Relaxed structures: IrSbP

Films of IrSbP with (001) faces were cut to different thicknesses. Each has the bulk's composition, and bare surfaces. Indices refer to the conventional cell of the ordered crystal (P21/c). The in-plane lattice was held at the bulk's, and all atoms relaxed.

The (001) surface of IrSbP (P21/c), 5.8 Å film, relaxed in r2SCAN (VASP):
12
Lattice="6.2457 0 0 0 6.1938 0 0 0 17.1836" pbc="T T F"
Sb 0.571 0.81 6.578
P 3.674 2.227 6.93
Ir 5.715 3.12 7.075
Ir 2.928 0.199 7.536
P 5.062 5.303 7.467
Sb 1.914 3.93 7.598
Sb 5.747 2.264 9.586
Ir 4.733 5.995 9.648
P 2.599 0.891 9.717
Ir 1.945 3.073 10.109
P 3.987 3.967 10.254
Sb 0.844 5.384 10.606

The (001) surface of IrSbP (P21/c), 5.8 Å film, relaxed in PBEsol (VASP):
12
Lattice="6.2157 0 0 0 6.1682 0 0 0 17.1836" pbc="T T F"
Sb 0.565 0.806 6.622
P 3.655 2.207 6.942
Ir 5.687 3.105 7.075
Ir 2.912 0.186 7.549
P 5.023 5.266 7.456
Sb 1.899 3.915 7.601
Sb 5.725 2.253 9.583
Ir 4.712 5.982 9.635
P 2.601 0.903 9.728
Ir 1.937 3.063 10.108
P 3.969 3.961 10.241
Sb 0.843 5.362 10.562

The (001) surface of IrSbP (P21/c), 8.6 Å film, relaxed in r2SCAN (VASP):
18
Lattice="6.2457 0 0 0 6.1938 0 0 0 20.0632" pbc="T T F"
Sb 0.597 0.807 6.543
P 3.678 2.239 6.87
Ir 5.72 3.14 7.038
Ir 2.932 0.184 7.498
P 5.057 5.328 7.488
Sb 1.932 3.901 7.658
Sb 5.673 2.29 9.45
P 2.486 0.84 9.624
Ir 4.629 6.072 9.752
Ir 1.824 2.975 10.311
P 3.967 3.937 10.439
Sb 0.78 5.387 10.614
Sb 4.521 0.804 12.405
P 1.396 2.231 12.575
Ir 3.521 3.281 12.565
Ir 0.733 0.043 13.025
P 2.775 5.336 13.193
Sb 5.856 3.904 13.52

The (001) surface of IrSbP (P21/c), 8.6 Å film, relaxed in PBEsol (VASP):
18
Lattice="6.2157 0 0 0 6.1682 0 0 0 20.0632" pbc="T T F"
Sb 0.608 0.809 6.586
P 3.671 2.222 6.881
Ir 5.706 3.131 7.037
Ir 2.93 0.178 7.513
P 5.038 5.297 7.491
Sb 1.93 3.887 7.69
Sb 5.647 2.279 9.453
P 2.476 0.848 9.634
Ir 4.607 6.047 9.745
Ir 1.815 2.963 10.319
P 3.946 3.932 10.429
Sb 0.775 5.363 10.61
Sb 4.492 0.803 12.373
P 1.384 2.213 12.572
Ir 3.492 3.262 12.55
Ir 0.716 0.047 13.026
P 2.751 5.306 13.182
Sb 5.814 3.893 13.477

The (001) surface of IrSbP (P21/c), 11.5 Å film, relaxed in r2SCAN (VASP):
24
Lattice="6.2457 0 0 0 6.1938 0 0 0 22.9427" pbc="T T F"
Sb 0.585 0.803 6.537
P 3.666 2.238 6.852
Ir 5.712 3.133 7.025
Ir 2.924 0.18 7.485
P 5.047 5.322 7.477
Sb 1.924 3.903 7.67
Sb 5.645 2.3 9.438
P 2.458 0.85 9.599
Ir 4.609 6.068 9.746
Ir 1.805 2.997 10.301
P 3.949 3.93 10.448
Sb 0.785 5.431 10.668
Sb 4.46 0.763 12.274
P 1.296 2.264 12.495
Ir 3.44 3.197 12.642
Ir 0.636 0.126 13.197
P 2.787 5.344 13.344
Sb 5.846 3.894 13.504
Sb 3.321 2.291 15.272
P 0.198 0.872 15.465
Ir 2.321 6.014 15.457
Ir 5.779 3.061 15.918
P 1.579 3.956 16.091
Sb 4.66 5.391 16.406

The (001) surface of IrSbP (P21/c), 11.5 Å film, relaxed in PBEsol (VASP):
24
Lattice="6.2157 0 0 0 6.1682 0 0 0 22.9427" pbc="T T F"
Sb 0.603 0.804 6.589
P 3.668 2.221 6.874
Ir 5.706 3.125 7.036
Ir 2.931 0.172 7.508
P 5.038 5.29 7.494
Sb 1.931 3.888 7.705
Sb 5.628 2.283 9.449
P 2.455 0.856 9.616
Ir 4.594 6.039 9.748
Ir 1.803 2.983 10.313
P 3.937 3.92 10.448
Sb 0.785 5.403 10.675
Sb 4.435 0.765 12.267
P 1.283 2.248 12.494
Ir 3.417 3.185 12.629
Ir 0.626 0.13 13.195
P 2.766 5.312 13.327
Sb 5.808 3.885 13.493
Sb 3.29 2.28 15.238
P 0.183 0.878 15.449
Ir 2.289 5.996 15.435
Ir 5.73 3.044 15.907
P 1.552 3.948 16.068
Sb 4.617 5.364 16.354
